Crystal record: Sr3PtAl2InSi2 (Amm2)

This crystal was built from Sr3PtIn3Sn2 (P-62m) by replacing 66.7% of the In by Al in an ordered pattern, then replacing Sn by Si.

VASP relaxed the cell in r2SCAN, with PBE PAW potentials (Al, Si, Sr_sv, In_d, Pt), a 500 eV cutoff, Gaussian smearing of 0.1 eV. A copy was also relaxed with PBEsol (VASP) and the machine-learned potential PET-OMAD-S.

Computing times, on virtual CPUs of a shared Intel Xeon server
Method | k-points | One run
r2SCAN (VASP) | 5×5×7 | 5.1 min on 2 CPUs
PBEsol (VASP) | 5×5×7 | 3 min on 1 CPU
rMS-RPBEl (VASP) | 5×5×7 | 4.2 min on 2 CPUs
PET-OMAD-S | n/a | under 1 s on 1 CPU
One run is the wall time to compute the 9-atom cell from scratch, at fixed geometry with those k-points, plus any analysis of its bands, orbitals and charges, which differs between methods.

The density of states is a broadened average over interpolated bands, and can be 20% or more from the value at the Fermi level itself.

The crystal is orthorhombic (Amm2). Its primitive cell in POSCAR format:
Sr3PtAl2InSi2
1.0
0 6.301 3.524
0 -6.3997 3.6949
4.5633 0 0
Sr Al In Si Pt
3 2 1 2 1
Direct
0.4241 0.9984 0
0.5759 0.5743 0
0 0.4221 0
0.7741 0.0021 0.5
0.2259 0.228 0.5
0 0.763 0.5
0.3455 0.6693 0.5
0.6545 0.3238 0.5
0 0.0191 0

Method | Formation energy (eV/atom) | Volume per atom (Å³) | Bulk modulus (GPa) | Density of states at E_F (states/eV per atom)
r2SCAN | −0.573 | 23.24 | n/a | 0.42
PBEsol | −0.535 | 22.54 | n/a | 0.42
PET-OMAD-S | −0.540 | 22.48 | 63 | n/a

It has no band gap in r2SCAN.

At 0 K, PET-OMAD-S finds no imaginary vibration in a supercell of 72 atoms.